Relaxed structures: TiP2O6F2

In TiP2O6F2, every Ti atom was replaced by Si, V, Ge or Hf. Each began in the structure of TiP2O6F2, and the atoms and the lattice relaxed within its symmetry.

TiP2O6F2 (P-3), relaxed in r2SCAN+D3(BJ) (VASP):
{"group": "P-3", "cell": {"a": 5.082, "c": 6.251}, "sites": [["F", "2d", "1/3", "2/3", 0.4902], ["O", "6g", 0.0989, 0.3483, 0.1785], ["P", "2d", "1/3", "2/3", 0.243], ["Ti", "1a", 0, 0, 0]]}

SiP2O6F2 (P-3), relaxed in rev-vdW-DF2 (VASP):
{"group": "P-3", "cell": {"a": 4.753, "c": 6.479}, "sites": [["F", "2d", "1/3", "2/3", 0.4615], ["O", "6g", 0.0632, 0.3294, 0.1607], ["P", "2d", "1/3", "2/3", 0.2212], ["Si", "1a", 0, 0, 0]]}

VP2O6F2 (P-3), spin-polarized, relaxed in rev-vdW-DF2 (VASP):
{"group": "P-3", "cell": {"a": 5.02, "c": 6.419}, "sites": [["F", "2d", "1/3", "2/3", 0.4779], ["O", "6g", 0.0839, 0.3443, 0.1723], ["P", "2d", "1/3", "2/3", 0.2346], ["V", "1a", 0, 0, 0]]}

GeP2O6F2 (P-3), relaxed in rev-vdW-DF2 (VASP):
{"group": "P-3", "cell": {"a": 4.826, "c": 6.638}, "sites": [["F", "2d", "1/3", "2/3", 0.4605], ["Ge", "1a", 0, 0, 0], ["O", "6g", 0.0549, 0.3395, 0.1669], ["P", "2d", "1/3", "2/3", 0.2258]]}

HfP2O6F2 (P-3m1), relaxed in r2SCAN+D3(BJ) (VASP):
{"group": "P-3m1", "cell": {"a": 5.41, "c": 5.744}, "sites": [["F", "2d", "1/3", "2/3", 0.5424], ["Hf", "1a", 0, 0, 0], ["O", "6i", 0.1787, 0.3574, 0.2029], ["P", "2d", "1/3", "2/3", 0.2724]]}

HfP2O6F2 (P-3m1), relaxed in rev-vdW-DF2 (VASP):
{"group": "P-3m1", "cell": {"a": 5.447, "c": 5.837}, "sites": [["F", "2d", "1/3", "2/3", 0.5386], ["Hf", "1a", 0, 0, 0], ["O", "6i", 0.1783, 0.3566, 0.2011], ["P", "2d", "1/3", "2/3", 0.2698]]}

GeP2O6F2 (P-3), held on the lattice of TiP2O6F2, relaxed in r2SCAN+D3(BJ) (VASP):
{"group": "P-3", "cell": {"a": 5.082, "c": 6.253}, "sites": [["F", "2d", "1/3", "2/3", 0.476], ["Ge", "1a", 0, 0, 0], ["O", "6g", 0.1033, 0.3424, 0.1703], ["P", "2d", "1/3", "2/3", 0.2289]]}

GeP2O6F2 (P-3), held on the lattice of TiP2O6F2, relaxed in rev-vdW-DF2 (VASP):
{"group": "P-3", "cell": {"a": 5.117, "c": 6.333}, "sites": [["F", "2d", "1/3", "2/3", 0.474], ["Ge", "1a", 0, 0, 0], ["O", "6g", 0.0968, 0.3425, 0.1696], ["P", "2d", "1/3", "2/3", 0.2271]]}
